Cubic AlPb2TaO6 from first principles

This crystal was modelled from ScPb2TaO6 (Pmmm; itself made from PbTiO3 by substitution) by relaxing it anew from a structure of space group Fm-3m, then replacing Sc by Al.

Structure relaxed by r2SCAN in the program VASP. Relaxed separately: PBEsol (VASP) and the machine-learned potential SevenNet-0.

Computing times, on virtual CPUs of a shared server
Method | k-points | One run
r2SCAN (VASP) | 7×7×7 | not given
r2SCAN (GPAW) | 7×7×7 | 7.6 min on 2 CPUs
PBEsol (VASP) | 7×7×7 | not given
rSCAN (VASP) | 7×7×7 | not given
SevenNet-0 | n/a | under 1 s on 1 CPU
One run is the wall time to compute the 10-atom cell from scratch, at fixed geometry with those k-points, plus any analysis of its bands, orbitals and charges, which differs between methods.

Spin-orbit coupling is left out of the properties listed below, though the crystal holds Pb.

Cubic, Fm-3m (No. 225), with a = 7.850 Å
O 24e (0, 0, 0.246)
Al 4a (0, 0, 0)
Ta 4b (0, 0, 1/2)
Pb 8c (1/4, 1/4, 1/4)

Ta has 6 O at 2.00 Å; Al has 6 O at 1.93 Å.

At 0 K, SevenNet-0 finds it unstable, with imaginary vibration at the zone centre (down to 38i cm⁻¹).

Property | r2SCAN | PBEsol | SevenNet-0
Band gap (eV) | 3.22 | 2.62 | n/a
Formation energy (eV/atom) | −2.472 | −2.316 | −2.238
Volume per atom (Å³) | 12.09 | 12.00 | 12.41
Bulk modulus (GPa) | n/a | n/a | 175
Harmonic-mean electron mass (m_e) | 0.281 | 0.261 | n/a
Harmonic-mean hole mass (m_e) | 0.46 | 0.43 | n/a

In r2SCAN the gap is direct; the valence edge is mainly O p and Pb s; the conduction edge is mainly Pb p.